Relaxed structures: Ni2In

Hydrostatic pressure was applied to Ni2In. The atoms and the lattice relaxed at each pressure.

Ni2In (P63/mmc), at 2 GPa, relaxed in r2SCAN (VASP):
{"group": "P6_3/mmc", "cell": {"a": 4.252, "c": 5.165}, "sites": [["In", "2c", "1/3", "2/3", 0.25], ["Ni", "2a", 0, 0, 0], ["Ni", "2d", "1/3", "2/3", 0.75]]}

Ni2In (P63/mmc), at 2 GPa, relaxed in PBEsol (VASP):
{"group": "P6_3/mmc", "cell": {"a": 4.233, "c": 5.139}, "sites": [["In", "2c", "1/3", "2/3", 0.25], ["Ni", "2a", 0, 0, 0], ["Ni", "2d", "1/3", "2/3", 0.75]]}

Ni2In (P63/mmc), at 4 GPa, relaxed in r2SCAN (VASP):
{"group": "P6_3/mmc", "cell": {"a": 4.236, "c": 5.142}, "sites": [["In", "2c", "1/3", "2/3", 0.25], ["Ni", "2a", 0, 0, 0], ["Ni", "2d", "1/3", "2/3", 0.75]]}

Ni2In (P63/mmc), at 4 GPa, relaxed in PBEsol (VASP):
{"group": "P6_3/mmc", "cell": {"a": 4.218, "c": 5.117}, "sites": [["In", "2c", "1/3", "2/3", 0.25], ["Ni", "2a", 0, 0, 0], ["Ni", "2d", "1/3", "2/3", 0.75]]}

Ni2In (P63/mmc), at 8 GPa, relaxed in r2SCAN (VASP):
{"group": "P6_3/mmc", "cell": {"a": 4.208, "c": 5.1}, "sites": [["In", "2c", "1/3", "2/3", 0.25], ["Ni", "2a", 0, 0, 0], ["Ni", "2d", "1/3", "2/3", 0.75]]}

Ni2In (P63/mmc), at 8 GPa, relaxed in PBEsol (VASP):
{"group": "P6_3/mmc", "cell": {"a": 4.19, "c": 5.075}, "sites": [["In", "2c", "1/3", "2/3", 0.25], ["Ni", "2a", 0, 0, 0], ["Ni", "2d", "1/3", "2/3", 0.75]]}
